Relaxed structures: SbNiS3

Hydrostatic pressure was applied to SbNiS3. The atoms and the lattice relaxed at each pressure.

SbNiS3 (C2/m), unstable to distortion according to a learned potential, relaxed in rVV10 (our DFT code):
{"group": "C2/m", "cell": {"a": 6.784, "b": 10.756, "c": 6.094, "beta": 114.53}, "sites": [["Ni", "4g", 0, 0.3254, 0], ["S", "4i", 0.1744, 0.5, 0.2361], ["S", "8j", 0.1897, 0.2943, 0.7603], ["Sb", "4i", 0.1368, 0, 0.2821]]}

SbNiS3 (C2/m), unstable to distortion according to a learned potential, relaxed in r2SCAN+rVV10 (our DFT code):
{"group": "C2/m", "cell": {"a": 6.737, "b": 10.499, "c": 5.955, "beta": 114.02}, "sites": [["Ni", "4g", 0, 0.3255, 0], ["S", "4i", 0.1674, 0.5, 0.2351], ["S", "8j", 0.1952, 0.2966, 0.7626], ["Sb", "4i", 0.1327, 0, 0.2792]]}

SbNiS3 (C2/m), unstable to distortion according to a learned potential, relaxed in LDA (CP2K):
{"group": "C2/m", "cell": {"a": 6.327, "b": 10.535, "c": 6.04, "beta": 113.01}, "sites": [["Ni", "4g", 0, 0.3279, 0], ["S", "4i", 0.1615, 0.5, 0.2251], ["S", "8j", 0.1948, 0.2899, 0.7652], ["Sb", "4i", 0.1104, 0, 0.2611]]}

SbNiS3 (C2/m), at 1.5 GPa, relaxed in rVV10 (our DFT code):
{"group": "C2/m", "cell": {"a": 6.729, "b": 10.69, "c": 6.029, "beta": 114.35}, "sites": [["Ni", "4g", 0, 0.3249, 0], ["S", "4i", 0.1748, 0.5, 0.2359], ["S", "8j", 0.1886, 0.2931, 0.7567], ["Sb", "4i", 0.1353, 0, 0.2814]]}

SbNiS3 (C2/m), at 1.5 GPa, relaxed in r2SCAN+rVV10 (our DFT code):
{"group": "C2/m", "cell": {"a": 6.681, "b": 10.445, "c": 5.9, "beta": 113.89}, "sites": [["Ni", "4g", 0, 0.3248, 0], ["S", "4i", 0.1676, 0.5, 0.2351], ["S", "8j", 0.1941, 0.2956, 0.7592], ["Sb", "4i", 0.131, 0, 0.2788]]}

SbNiS3 (C2/m), at 1.5 GPa, relaxed in LDA (CP2K):
{"group": "C2/m", "cell": {"a": 6.383, "b": 10.437, "c": 5.911, "beta": 113.96}, "sites": [["Ni", "4g", 0, 0.3263, 0], ["S", "4i", 0.1687, 0.5, 0.2303], ["S", "8j", 0.1881, 0.2893, 0.7578], ["Sb", "4i", 0.122, 0, 0.2703]]}

SbNiS3 (C2/m), at 3 GPa, relaxed in rVV10 (our DFT code):
{"group": "C2/m", "cell": {"a": 6.684, "b": 10.624, "c": 5.97, "beta": 114.12}, "sites": [["Ni", "4g", 0, 0.3243, 0], ["S", "4i", 0.1752, 0.5, 0.2351], ["S", "8j", 0.1875, 0.2919, 0.7534], ["Sb", "4i", 0.1349, 0, 0.2815]]}

SbNiS3 (C2/m), at 3 GPa, relaxed in r2SCAN+rVV10 (our DFT code):
{"group": "C2/m", "cell": {"a": 6.637, "b": 10.388, "c": 5.852, "beta": 113.74}, "sites": [["Ni", "4g", 0, 0.3243, 0], ["S", "4i", 0.1678, 0.5, 0.2349], ["S", "8j", 0.1932, 0.2947, 0.7564], ["Sb", "4i", 0.1297, 0, 0.2787]]}

SbNiS3 (C2/m), at 3 GPa, relaxed in LDA (CP2K):
{"group": "C2/m", "cell": {"a": 6.395, "b": 10.36, "c": 5.82, "beta": 113.85}, "sites": [["Ni", "4g", 0, 0.325, 0], ["S", "4i", 0.1702, 0.5, 0.2291], ["S", "8j", 0.186, 0.2883, 0.7529], ["Sb", "4i", 0.1259, 0, 0.274]]}

SbNiS3 (C2/m), at 4.5 GPa, relaxed in rVV10 (our DFT code):
{"group": "C2/m", "cell": {"a": 6.646, "b": 10.561, "c": 5.913, "beta": 113.9}, "sites": [["Ni", "4g", 0, 0.3237, 0], ["S", "4i", 0.1755, 0.5, 0.2342], ["S", "8j", 0.1865, 0.2909, 0.7504], ["Sb", "4i", 0.1346, 0, 0.2815]]}

SbNiS3 (C2/m), at 4.5 GPa, relaxed in r2SCAN+rVV10 (our DFT code):
{"group": "C2/m", "cell": {"a": 6.598, "b": 10.333, "c": 5.809, "beta": 113.61}, "sites": [["Ni", "4g", 0, 0.3237, 0], ["S", "4i", 0.168, 0.5, 0.2345], ["S", "8j", 0.1921, 0.2938, 0.7537], ["Sb", "4i", 0.1287, 0, 0.2788]]}

SbNiS3 (C2/m), at 4.5 GPa, relaxed in LDA (CP2K):
{"group": "C2/m", "cell": {"a": 6.391, "b": 10.292, "c": 5.746, "beta": 113.6}, "sites": [["Ni", "4g", 0, 0.324, 0], ["S", "4i", 0.1716, 0.5, 0.2274], ["S", "8j", 0.1844, 0.2871, 0.7487], ["Sb", "4i", 0.1283, 0, 0.2762]]}
